Relaxed structures: Ca3AsCl3

In Ca3AsCl3, every Cl atom was replaced by F, Br or I. Each began in the structure of Ca3AsCl3, and the atoms and the lattice relaxed within its symmetry.

Ca3AsF3 (Pm-3m), unstable to distortion according to a learned potential, relaxed in PBEsol (VASP):
{"group": "Pm-3m", "cell": {"a": 5.325}, "sites": [["As", "1a", 0, 0, 0], ["Ca", "3d", 0, 0, 0.5], ["F", "3c", 0, 0.5, 0.5]]}

Ca3AsF3 (Pm-3m), unstable to distortion according to a learned potential, relaxed in r2SCAN (GPAW):
{"group": "Pm-3m", "cell": {"a": 5.365}, "sites": [["As", "1a", 0, 0, 0], ["Ca", "3d", 0, 0, 0.5], ["F", "3c", 0, 0.5, 0.5]]}

Ca3AsF3 (Pm-3m), unstable to distortion according to a learned potential, relaxed in LDA (CP2K):
{"group": "Pm-3m", "cell": {"a": 5.257}, "sites": [["As", "1a", 0, 0, 0], ["Ca", "3d", 0, 0, 0.5], ["F", "3c", 0, 0.5, 0.5]]}

Ca3AsBr3 (Pm-3m), relaxed in PBEsol (VASP):
{"group": "Pm-3m", "cell": {"a": 5.862}, "sites": [["As", "1a", 0, 0, 0], ["Br", "3c", 0, 0.5, 0.5], ["Ca", "3d", 0, 0, 0.5]]}

Ca3AsBr3 (Pm-3m), relaxed in LDA (CP2K):
{"group": "Pm-3m", "cell": {"a": 5.8}, "sites": [["As", "1a", 0, 0, 0], ["Br", "3c", 0, 0.5, 0.5], ["Ca", "3d", 0, 0, 0.5]]}

Ca3AsI3 (Pm-3m), relaxed in r2SCAN (GPAW):
{"group": "Pm-3m", "cell": {"a": 6.235}, "sites": [["As", "1a", 0, 0, 0], ["Ca", "3d", 0, 0, 0.5], ["I", "3c", 0, 0.5, 0.5]]}

Ca3AsI3 (Pm-3m), relaxed in LDA (CP2K):
{"group": "Pm-3m", "cell": {"a": 6.078}, "sites": [["As", "1a", 0, 0, 0], ["Ca", "3d", 0, 0, 0.5], ["I", "3c", 0, 0.5, 0.5]]}

Ca3AsBr3 (Pm-3m), held on the lattice of Ca3AsCl3, relaxed in PBEsol (VASP):
{"group": "Pm-3m", "cell": {"a": 5.692}, "sites": [["As", "1a", 0, 0, 0], ["Br", "3c", 0, 0.5, 0.5], ["Ca", "3d", 0, 0, 0.5]]}

Ca3AsBr3 (Pm-3m), held on the lattice of Ca3AsCl3, relaxed in r2SCAN (GPAW):
{"group": "Pm-3m", "cell": {"a": 5.75}, "sites": [["As", "1a", 0, 0, 0], ["Br", "3c", 0, 0.5, 0.5], ["Ca", "3d", 0, 0, 0.5]]}

Ca3AsBr3 (Pm-3m), held on the lattice of Ca3AsCl3, relaxed in LDA (CP2K):
{"group": "Pm-3m", "cell": {"a": 5.629}, "sites": [["As", "1a", 0, 0, 0], ["Br", "3c", 0, 0.5, 0.5], ["Ca", "3d", 0, 0, 0.5]]}
